Crystal record: HfZr7N8O4 (Imm2)

HfZr7N8O4 was derived from Hf2N2O (C2/m) by replacing 87.5% of the Hf by Zr in an ordered pattern.

How was it computed?
Structure relaxed by HSE06 in our DFT code. Relaxed separately: r2SCAN (our DFT code) and the machine-learned potential MACE-MPA-0+D3(BJ).

Computing times, on virtual CPUs of a shared AMD EPYC server
Method | k-points | One run
HSE06 (our DFT code) | 4×4×4 | 81 s on 6 CPUs
r2SCAN (our DFT code) | 4×4×4 | 2.1 min on 1 CPU
r2SCAN (our DFT code, second run) | 4×4×4 | 81 s on 1 CPU
MS-B86bl (VASP) | 4×4×4 | not given
MACE-MPA-0+D3(BJ) | n/a | under 1 s on 1 CPU
One run is the wall time to compute the 20-atom cell from scratch, at fixed geometry with those k-points, plus any analysis of its bands, orbitals and charges, which differs between methods.

Where are the atoms?
data_HfZr7N8O4
_symmetry_space_group_name_H-M 'Imm2'
_symmetry_Int_Tables_number 44
_cell_length_a 5.653
_cell_length_b 11.304
_cell_length_c 10.998
_cell_angle_alpha 90
_cell_angle_beta 90
_cell_angle_gamma 90
loop_
_atom_site_label
_atom_site_fract_x
_atom_site_fract_y
_atom_site_fract_z
N1 0.2501 0.3751 0.2504
N2 0.2497 0.1248 0.2491
O1 0 0 0.0015
O2 0.5 0 0.4998
O3 0 0.249 0.4998
Zr1 0 0 0.8236
Zr2 0.5 0 0.322
Zr3 0 0.2499 0.3222
Zr4 0 0.5 0.1776
Hf1 0 0 0.1786
Zr5 0 0.2499 0.6773

Hf has 4 N at 2.14 and 1 O at 1.95 Å; Zr has 4 N at 2.15 and 1 O at 1.95 to 1.96 Å.

What does the calculation predict?
Property | HSE06 | r2SCAN | MACE-MPA-0+D3(BJ)
Band gap (eV) | 2.74 | 2.07 | n/a
Formation energy (eV/atom) | −2.270 | −2.366 | −2.098
Volume per atom (Å³) | 17.57 | 17.73 | 17.88
Bulk modulus (GPa) | n/a | n/a | 138
Shear modulus (GPa) | n/a | n/a | 19
Debye temperature from elasticity (K) | n/a | n/a | 266

In HSE06 the gap is direct in this ordered cell. PBEsol in our DFT code disagrees on the Debye temperature from elasticity, giving 374 K.

What is known of its stability?
At 0 K, PBEsol in our DFT code finds no imaginary vibration at the zone centre.